Computed properties of PbSnOF2 (Pmmn)

The starting structure is that of Pb2OF2 (P4_2/nmc), with half of the Pb replaced by Sn in one ordered arrangement.

Structure relaxed by PBEsol in the program VASP. Also run on that structure: the hybrid HSE06@PBE (GPAW). Relaxed separately: the machine-learned potential SevenNet-0.

Computing times, on virtual CPUs of a shared server
Method | k-points | One run
PBEsol (VASP) | 3×3×4 | not given
r2SCAN (VASP) | 3×3×4 | not given
HSE06@PBE (GPAW) | 2×2×2 | 5 min on 8 CPUs
SevenNet-0 | n/a | under 1 s on 1 CPU
One run is the wall time to compute the 20-atom cell from scratch, at fixed geometry with those k-points, plus any analysis of its bands, orbitals and charges, which differs between methods.

Spin-orbit coupling is left out of the properties listed below, though the crystal holds Pb.

The crystal is orthorhombic (Pmmn). Its primitive cell in POSCAR format:
PbSnOF2
1.0
7.955 0 0
0 7.9712 0
0 0 5.5838
O F Sn Pb
4 8 4 4
Direct
0 0.5 0.6652
0 0.5 0.1432
0.5 0 0.3348
0.5 0 0.8568
0.7098 0.3022 0.2414
0.2098 0.1978 0.7586
0.7902 0.8022 0.7586
0.2902 0.6978 0.2414
0.2098 0.8022 0.7586
0.7098 0.6978 0.2414
0.2902 0.3022 0.2414
0.7902 0.1978 0.7586
0.2206 0.5 0.9313
0.7794 0.5 0.9313
0.2794 0 0.0687
0.7206 0 0.0687
0 0.2655 0.4318
0 0.7345 0.4318
0.5 0.2345 0.5682
0.5 0.7655 0.5682

Band gap (eV): PBEsol gives 1.99, HSE06@PBE gives 2.92
Formation energy (eV/atom): PBEsol gives −1.890, SevenNet-0 gives −1.882
Volume per atom (Å³): PBEsol gives 17.70, SevenNet-0 gives 19.23
Harmonic-mean electron mass (m_e): PBEsol gives 0.472
Harmonic-mean hole mass (m_e): PBEsol gives 1.98

In PBEsol the gap is indirect; the valence edge is mainly Sn s and O p.

At 0 K, SevenNet-0 finds it unstable, with imaginary vibration at the zone centre (down to 37i cm⁻¹).